Tetragonal BiIrO3 from first principles

BiIrO3 was derived from BiCoO3 (P4mm) by replacing Co by Ir.

How was it computed?
VASP relaxed the cell in PBE, with PBE PAW potentials (O, Ir, Bi_d), a 520 eV cutoff, Gaussian smearing of 0.1 eV. That geometry also served for r2SCAN (VASP). A copy was also relaxed with the machine-learned potential PET-OMat-S.

Computing times, on virtual CPUs of a shared server
Method | k-points | One run
PBE (VASP) | 11×11×10 | 70 s on 1 CPU
r2SCAN (VASP) | 11×11×10 | 3.1 min on 2 CPUs
PET-OMat-S | n/a | under 1 s on 1 CPU
One run is the wall time to compute the 5-atom cell from scratch, at fixed geometry with those k-points, plus any analysis of its bands, orbitals and charges, which differs between methods.

A machine-learned potential finds that this structure, once disturbed, distorts and gains at least 159 meV per atom. The density of states is a broadened average over interpolated bands, and can be 20% or more from the value at the Fermi level itself. The orbitals' densities at the program's own Fermi level add up to more than the PBE density of states. Two such values in three are over 10% too low, and some by half.

Where are the atoms?
The crystal is tetragonal (P4mm). Its primitive cell in POSCAR format:
BiIrO3
1.0
3.9909 0 0
0 3.9909 0
0 0 4.1875
O Ir Bi
3 1 1
Direct
0.5 0 0.7156
0.5 0.5 0.1286
0 0.5 0.7156
0.5 0.5 0.6238
0 0 0.0449

What is known of its stability?
At 0 K, PET-OMat-S finds it unstable, with imaginary vibration at the zone centre (down to 257i cm⁻¹).

What does the calculation predict?
Property | Method and value
Formation energy (eV/atom) | PBE gives −0.589
Volume per atom (Å³) | PBE gives 13.34, PET-OMat-S gives 13.34
Density of states at E_F (states/eV per atom) | PBE gives 0.27, r2SCAN gives 0.15

It has no band gap in PBE, and the states at the Fermi level are mainly Ir d and O p.